Relaxed structures: Cd4Se3S

One point defect at a time was put into Cd4Se3S: Se vacancy; S-on-Se antisite; Cd vacancy. The perfect cell has 32 atoms. Its lattice was held, and the atoms relaxed.

A neutral Se vacancy in Cd4Se3S (P-43m), 32-atom cell, relaxed in PBEsol (Quantum ESPRESSO):
{"group": "I-42m", "cell": {"a": 12.049, "c": 12.049}, "sites": [["Cd", "8i", 0.1055, 0.1055, 0.4023], ["Cd", "8i", 0.1311, 0.1311, 0.8776], ["Cd", "16j", 0.1281, 0.3692, 0.1253], ["S", "8i", 0.244, 0.244, 0.4989], ["Se", "2a", 0, 0, 0], ["Se", "4c", 0, 0.5, 0], ["Se", "16j", 0.0023, 0.2428, 0.2573]]}

A neutral S-on-Se antisite in Cd4Se3S (P-43m), 32-atom cell, relaxed in PBEsol (Quantum ESPRESSO):
{"group": "I-42m", "cell": {"a": 12.049, "c": 12.049}, "sites": [["Cd", "8i", 0.1238, 0.1238, 0.382], ["Cd", "8i", 0.1289, 0.1289, 0.8785], ["Cd", "16j", 0.128, 0.3714, 0.1227], ["S", "2b", 0, 0, 0.5], ["S", "8i", 0.2485, 0.2485, 0.4998], ["Se", "2a", 0, 0, 0], ["Se", "4c", 0, 0.5, 0], ["Se", "16j", 0.0003, 0.2487, 0.2511]]}

A neutral Cd vacancy in Cd4Se3S (P-43m), 32-atom cell, spin-polarized, relaxed in PBEsol (Quantum ESPRESSO):
{"group": "R3m", "cell": {"a": 17.04, "c": 10.435}, "sites": [["Cd", "9b", 0.0009, 0.5005, 0.0058], ["Cd", "9b", 0.0859, 0.1717, 0.6737], ["Cd", "9b", 0.1577, 0.0788, 0.3295], ["Cd", "18c", 0.0901, 0.4224, 0.6603], ["S", "3a", 0, 0, 0.2433], ["S", "9b", 0.1667, 0.3334, 0.5842], ["Se", "9b", 0.0746, 0.1493, 0.9219], ["Se", "9b", 0.1663, 0.0831, 0.5838], ["Se", "18c", 0.0837, 0.4152, 0.9154]]}
